Trigonal Y2ScInN4 from first principles

The starting structure is that of Y3ScN4 (R-3m), with 1/3 of the Y replaced by In in one ordered arrangement.

The DFT code relaxed the cell in PBE, with the DFT code's soft PAW datasets, plane waves to 420 eV, Gaussian smearing of 0.02 eV. That geometry also served for the hybrid HSE06+D3(BJ)-ATM. A copy was also relaxed with the machine-learned potential MACE-MPA-0.

Computing times, on virtual CPUs of a shared Intel Xeon (Granite Rapids) server
Method | k-points | One run
PBE | 8×8×8 | 36 s on 1 CPU
r2SCAN | 8×8×8 | 36 s on 1 CPU
HSE06+D3(BJ)-ATM | 5×5×5 | 3.1 min on 1 CPU
MACE-MPA-0 | n/a | under 1 s on 1 CPU
One run is the wall time to compute the 8-atom cell from scratch, at fixed geometry with those k-points, plus any analysis of its bands, orbitals and charges, which differs between methods.

The HSE06+D3(BJ)-ATM k-mesh misses a band edge, which was reached by a step of 0.20 eV along the PBE bands.

The crystal is trigonal (R-3m). Its primitive cell in POSCAR format:
Y2ScInN4
1.0
1.6943 0.9782 10.8456
-1.6943 0.9782 10.8456
0 -1.9564 10.8456
N Sc Y In
4 1 2 1
Direct
0.3726 0.3726 0.3726
0.1251 0.1251 0.1251
0.6274 0.6274 0.6274
0.8749 0.8749 0.8749
0 0 0
0.2501 0.2501 0.2501
0.7499 0.7499 0.7499
0.5 0.5 0.5

Y has 6 N at 2.38 to 2.42 Å; Sc has 6 N at 2.34 Å; In has 6 N at 2.38 Å.

Property | Method and value
Band gap (eV) | PBE gives 0.86, HSE06+D3(BJ)-ATM gives 1.86
Formation energy (eV/atom) | PBE gives −1.209, MACE-MPA-0 gives −1.261
Volume per atom (Å³) | PBE gives 13.48, MACE-MPA-0 gives 13.49
Mean static permittivity | PBE gives 58.7
Bulk modulus (GPa) | PBE gives 167, MACE-MPA-0 gives 167
Harmonic-mean electron mass (m_e) | PBE gives 0.409

In PBE the gap is indirect; the valence edge is mainly N p; the conduction edge is mainly Y d and Sc d.

At 0 K, PBE finds no imaginary vibration at the zone centre.